Relaxed structures: Cr3C

Films of Cr3C with (010) faces were cut to different thicknesses. Each has the bulk's composition, and bare surfaces. The in-plane lattice was held at the bulk's, and all atoms relaxed.

The (010) surface of Cr3C (Pnma), 6.6 Å film, spin-polarized, relaxed in r2SCAN (doubtful):
16
Lattice="4.4798 0 0 0 5.1857 0 0 0 18.8009" pbc="T T F"
Cr 0.582 1.757 6.343
Cr 1.658 4.35 6.343
Cr 2.88 2.384 7.571
Cr 3.84 4.977 7.571
C 1.974 0.621 7.937
C 0.266 3.214 7.937
Cr 0.689 1.646 9.031
Cr 1.551 4.239 9.031
Cr 2.929 0.947 9.77
Cr 3.791 3.54 9.77
C 4.214 1.972 10.864
C 2.506 4.565 10.864
Cr 0.64 0.209 11.23
Cr 1.6 2.802 11.23
Cr 2.822 0.836 12.458
Cr 3.898 3.429 12.458

The (010) surface of Cr3C (Pnma), 6.6 Å film, spin-polarized, relaxed in PBEsol:
16
Lattice="4.46 0 0 0 5.14 0 0 0 18.8009" pbc="T T F"
Cr 0.714 1.621 6.7
Cr 1.516 4.191 6.7
Cr 2.907 2.427 7.668
Cr 3.783 4.997 7.668
C 1.987 0.652 7.817
C 0.243 3.222 7.817
Cr 0.689 1.65 9.054
Cr 1.541 4.22 9.054
Cr 2.919 0.92 9.747
Cr 3.771 3.49 9.747
C 4.217 1.918 10.983
C 2.473 4.488 10.983
Cr 0.677 0.143 11.133
Cr 1.553 2.713 11.133
Cr 2.944 0.949 12.101
Cr 3.746 3.519 12.101

The (010) surface of Cr3C (Pnma), 9.9 Å film, relaxed in r2SCAN:
24
Lattice="4.4798 0 0 0 5.1857 0 0 0 22.0915" pbc="T T F"
Cr 0.717 1.636 6.721
Cr 1.523 4.229 6.721
Cr 2.933 2.454 7.674
Cr 3.787 5.046 7.674
C 2.018 0.683 7.789
C 0.222 3.276 7.789
Cr 0.701 1.671 9.021
Cr 1.539 4.264 9.021
Cr 2.932 0.914 9.765
Cr 3.788 3.507 9.765
Cr 0.682 0.153 11.046
C 4.155 1.948 11.046
Cr 1.558 2.746 11.046
C 2.565 4.541 11.046
Cr 2.932 0.914 12.326
Cr 3.788 3.507 12.326
Cr 0.701 1.671 13.07
Cr 1.539 4.264 13.07
C 2.018 0.683 14.303
C 0.222 3.276 14.303
Cr 2.933 2.454 14.417
Cr 3.787 5.046 14.417
Cr 0.717 1.636 15.37
Cr 1.523 4.229 15.37

The (010) surface of Cr3C (Pnma), 9.9 Å film, relaxed in PBEsol:
24
Lattice="4.46 0 0 0 5.14 0 0 0 22.0915" pbc="T T F"
Cr 0.715 1.622 6.716
Cr 1.515 4.192 6.716
Cr 2.91 2.432 7.673
Cr 3.78 5.002 7.673
C 2.001 0.665 7.821
C 0.229 3.235 7.821
Cr 0.689 1.651 9.022
Cr 1.541 4.221 9.022
Cr 2.916 0.92 9.773
Cr 3.774 3.49 9.773
Cr 0.674 0.153 11.046
C 4.147 1.936 11.046
Cr 1.556 2.723 11.046
C 2.543 4.506 11.046
Cr 2.916 0.92 12.318
Cr 3.774 3.49 12.318
Cr 0.689 1.651 13.069
Cr 1.541 4.221 13.069
C 2.001 0.665 14.271
C 0.229 3.235 14.271
Cr 2.91 2.432 14.419
Cr 3.78 5.002 14.419
Cr 0.715 1.622 15.376
Cr 1.515 4.192 15.376

The (010) surface of Cr3C (Pnma), 13.2 Å film, relaxed in r2SCAN:
32
Lattice="4.4798 0 0 0 5.1857 0 0 0 25.3822" pbc="T T F"
Cr 0.712 1.639 6.718
Cr 1.527 4.232 6.718
Cr 2.933 2.45 7.672
Cr 3.787 5.043 7.672
C 2.016 0.682 7.782
C 0.224 3.275 7.782
Cr 0.702 1.672 9.018
Cr 1.538 4.265 9.018
Cr 2.931 0.907 9.754
Cr 3.789 3.5 9.754
C 4.161 1.937 11.038
C 2.558 4.53 11.038
Cr 0.696 0.148 11.06
Cr 1.544 2.74 11.06
Cr 2.955 0.908 12.303
Cr 3.765 3.501 12.303
Cr 0.715 1.685 13.079
Cr 1.525 4.278 13.079
C 1.922 0.656 14.344
Cr 2.936 2.445 14.322
C 0.318 3.249 14.344
Cr 3.784 5.038 14.322
Cr 0.691 1.686 15.628
Cr 1.549 4.279 15.628
Cr 2.942 0.921 16.364
Cr 3.778 3.514 16.364
C 4.256 1.911 17.6
C 2.464 4.504 17.6
Cr 0.693 0.143 17.71
Cr 1.547 2.736 17.71
Cr 2.952 0.954 18.664
Cr 3.767 3.547 18.664

The (010) surface of Cr3C (Pnma), 13.2 Å film, relaxed in PBEsol:
32
Lattice="4.46 0 0 0 5.14 0 0 0 25.3822" pbc="T T F"
Cr 0.713 1.621 6.715
Cr 1.517 4.191 6.715
Cr 2.911 2.424 7.672
Cr 3.779 4.994 7.672
C 1.999 0.66 7.816
C 0.231 3.23 7.816
Cr 0.687 1.647 9.022
Cr 1.543 4.217 9.022
Cr 2.913 0.913 9.763
Cr 3.777 3.483 9.763
C 4.153 1.925 11.043
C 2.537 4.495 11.043
Cr 0.688 0.151 11.056
Cr 1.542 2.721 11.056
Cr 2.932 0.912 12.289
Cr 3.758 3.482 12.289
Cr 0.702 1.658 13.093
Cr 1.528 4.228 13.093
C 1.923 0.645 14.34
Cr 2.918 2.419 14.326
C 0.307 3.215 14.34
Cr 3.772 4.989 14.326
Cr 0.683 1.657 15.619
Cr 1.547 4.227 15.619
Cr 2.917 0.923 16.36
Cr 3.773 3.493 16.36
C 4.229 1.91 17.567
C 2.461 4.48 17.567
Cr 0.681 0.146 17.71
Cr 1.549 2.716 17.71
Cr 2.943 0.949 18.667
Cr 3.747 3.519 18.667

The (010) surface of Cr3C (Pnma), 16.5 Å film, relaxed in r2SCAN:
40
Lattice="4.4798 0 0 0 5.1857 0 0 0 28.6729" pbc="T T F"
Cr 0.714 1.643 6.717
Cr 1.526 4.236 6.717
Cr 2.932 2.453 7.671
Cr 3.787 5.045 7.671
C 2.017 0.684 7.781
C 0.223 3.277 7.781
Cr 0.703 1.675 9.016
Cr 1.537 4.267 9.016
Cr 2.931 0.907 9.755
Cr 3.789 3.5 9.755
C 4.159 1.938 11.037
C 2.56 4.531 11.037
Cr 0.696 0.145 11.059
Cr 1.544 2.737 11.059
Cr 2.956 0.906 12.308
Cr 3.763 3.499 12.308
Cr 0.716 1.689 13.066
Cr 1.524 4.282 13.066
C 1.926 0.66 14.336
Cr 2.943 2.449 14.336
C 0.314 3.253 14.336
Cr 3.777 5.042 14.336
Cr 0.716 1.689 15.607
Cr 1.524 4.282 15.607
Cr 2.956 0.906 16.365
Cr 3.763 3.499 16.365
Cr 0.696 0.145 17.614
C 4.159 1.938 17.636
Cr 1.544 2.737 17.614
C 2.56 4.531 17.636
Cr 2.931 0.907 18.918
Cr 3.789 3.5 18.918
Cr 0.703 1.675 19.657
Cr 1.537 4.267 19.657
C 2.017 0.684 20.892
C 0.223 3.277 20.892
Cr 2.932 2.453 21.002
Cr 3.787 5.045 21.002
Cr 0.714 1.643 21.956
Cr 1.526 4.236 21.956

The (010) surface of Cr3C (Pnma), 16.5 Å film, relaxed in PBEsol:
40
Lattice="4.46 0 0 0 5.14 0 0 0 28.6729" pbc="T T F"
Cr 0.714 1.625 6.714
Cr 1.516 4.195 6.714
Cr 2.91 2.429 7.673
Cr 3.78 4.999 7.673
C 2 0.664 7.815
C 0.23 3.234 7.815
Cr 0.689 1.65 9.021
Cr 1.541 4.22 9.021
Cr 2.913 0.915 9.765
Cr 3.777 3.485 9.765
C 4.151 1.927 11.043
C 2.539 4.497 11.043
Cr 0.688 0.152 11.056
Cr 1.542 2.722 11.056
Cr 2.932 0.913 12.295
Cr 3.758 3.483 12.295
Cr 0.703 1.663 13.082
Cr 1.527 4.233 13.082
C 1.927 0.651 14.336
Cr 2.927 2.42 14.336
C 0.303 3.221 14.336
Cr 3.763 4.99 14.336
Cr 0.703 1.663 15.591
Cr 1.527 4.233 15.591
Cr 2.932 0.913 16.378
Cr 3.758 3.483 16.378
Cr 0.688 0.152 17.617
C 4.151 1.927 17.629
Cr 1.542 2.722 17.617
C 2.539 4.497 17.629
Cr 2.913 0.915 18.908
Cr 3.777 3.485 18.908
Cr 0.689 1.65 19.652
Cr 1.541 4.22 19.652
C 2 0.664 20.858
C 0.23 3.234 20.858
Cr 2.91 2.429 21
Cr 3.78 4.999 21
Cr 0.714 1.625 21.959
Cr 1.516 4.195 21.959
